Relaxed structures: HfWO5

The amount of P in HfWO5 was varied, by putting it in place of one O atom (site 1 of 5) in cells of 28 and 14 atoms. In each cell the atoms and the lattice relaxed.

P substituting for O (site 1 of 5) in HfWO5 (Pmc21), 5% P, spin-polarized, relaxed in PBEsol (VASP):
28
Lattice="-3.7003 5.8562 -0.255 -3.7003 -5.8562 0.255 -3.7003 -0.4677 11.9466" pbc="T T T"
O -3.7 2.814 1.102
O -3.7 -2.841 1.625
Hf -5.492 3.508 1.554
Hf -5.609 -2.349 1.809
O -5.866 -0.765 2.938
O -1.535 -0.765 2.938
O -5.402 2.286 3.281
O -5.699 -3.57 3.536
O -3.7 0.278 3.828
W -5.534 0.685 4.05
W -1.866 0.685 4.05
O -7.401 0.822 4.272
O -5.323 0.694 5.855
O -5.778 -5.162 6.11
O -7.401 2.135 7.181
Hf -5.541 1.685 7.64
O -7.401 -3.489 7.709
Hf -5.56 -4.171 7.895
O -9.275 0.133 8.841
O -5.526 0.133 8.841
O -5.779 3.248 9.084
O -5.322 -2.608 9.339
W -9.193 -1.127 10.264
W -5.609 -1.127 10.264
O -7.401 -0.582 10.511
P -7.401 -5.646 11.274
O -9.245 -1.817 11.959
O -5.556 -1.817 11.959

P substituting for O (site 1 of 5) in HfWO5 (Pmc21), 10% P, spin-polarized, relaxed in PBEsol (VASP) (doubtful):
14
Lattice="3.7647 0 0 0 5.929 -0.2623 0 -0.488 11.9289" pbc="T T T"
O 0 2.956 1.229
Hf 1.882 3.505 1.544
O 1.882 5.118 2.639
O 1.882 2.296 3.26
O 0 0.571 3.992
W 1.882 0.677 4.018
O 1.882 0.671 5.825
O 0 2.159 7.279
Hf 1.882 1.688 7.631
O 1.882 0.13 8.846
O 1.882 3.309 8.963
W 1.882 4.781 9.992
P 0 0.105 11.05
O 1.882 3.948 11.626
